Relaxed structures: W2As3

The amount of Si in W2As3 was varied, by putting it in place of one As atom (site 2 of 3) in cells of 30, 20 and 10 atoms. In each cell the atoms and the lattice relaxed.

Si substituting for As (site 2 of 3) in W2As3 (C2/m), 5.56% Si, relaxed in PBE (VASP):
30
Lattice="6.7172 -4.9465 0.0139 6.7172 4.9465 0.0139 1.2153 -4.9465 7.9632" pbc="T T T"
As 8.118 -1.641 0.377
As 1.401 0 0.379
As 8.118 1.641 0.377
W 3.957 -3.288 1.018
W 10.674 -1.659 1.032
W 3.954 0 1.03
As 6.113 -3.292 2.501
As 12.83 -1.655 2.515
As 6.112 0 2.507
As 9.977 0 2.947
W 7.986 -4.947 2.995
As 9.973 -3.305 2.969
As 3.256 -1.641 2.955
W 7.986 -1.648 2.982
W 7.986 1.648 2.982
W 6.658 -6.572 5.006
As 4.659 -4.947 5.032
W 6.658 -3.321 5.006
As 4.67 -1.648 5.036
W 6.667 0 5.01
As 11.387 -3.299 5.05
Si 8.559 -4.947 5.494
As 1.815 -3.265 5.472
As 8.532 -1.682 5.486
W 10.697 -4.947 6.96
W 3.98 -3.3 6.96
W 10.698 -1.646 6.974
As 6.536 -6.577 7.596
As 13.252 -4.947 7.62
As 6.536 -3.316 7.596

Si substituting for As (site 2 of 3) in W2As3 (C2/m), 8.33% Si, relaxed in PBE (VASP):
20
Lattice="-0.0009 -6.5675 -0.0006 6.7181 -1.6409 0.0151 1.2173 1.6429 7.9694" pbc="T T T"
As 1.394 -6.575 0.364
As 1.397 -3.278 0.366
W 3.956 -6.562 1.02
W 3.954 -3.284 1.027
As 6.108 -6.565 2.502
As 6.106 -3.284 2.513
As 3.258 -4.933 2.959
W 1.265 -3.284 2.97
As 3.253 -1.633 2.951
W 1.269 0.002 2.98
W 6.662 -6.58 5.013
As 4.677 -4.93 5.037
W 6.664 -3.269 5.013
As 4.657 -1.634 5.037
As 1.822 -3.283 5.473
Si 1.843 0.001 5.484
W 3.981 -0.001 6.95
W 3.988 -3.283 6.971
As 6.545 -3.268 7.603
As 6.545 -0.01 7.606

Si substituting for As (site 2 of 3) in W2As3 (C2/m), 16.7% Si, relaxed in PBE (VASP):
10
Lattice="0 -3.256 0 -6.7042 1.628 -0.023 -1.2237 1.628 -7.9776" pbc="T T T"
As -6.551 0 -7.645
W -3.979 0 -6.968
As -1.84 0 -5.49
W -6.663 0 -5.017
As -4.679 1.628 -5.025
As -3.27 -1.628 -2.953
W -1.267 0 -2.978
Si -6.081 0 -2.505
W -3.941 0 -1.031
As -1.367 0 -0.39
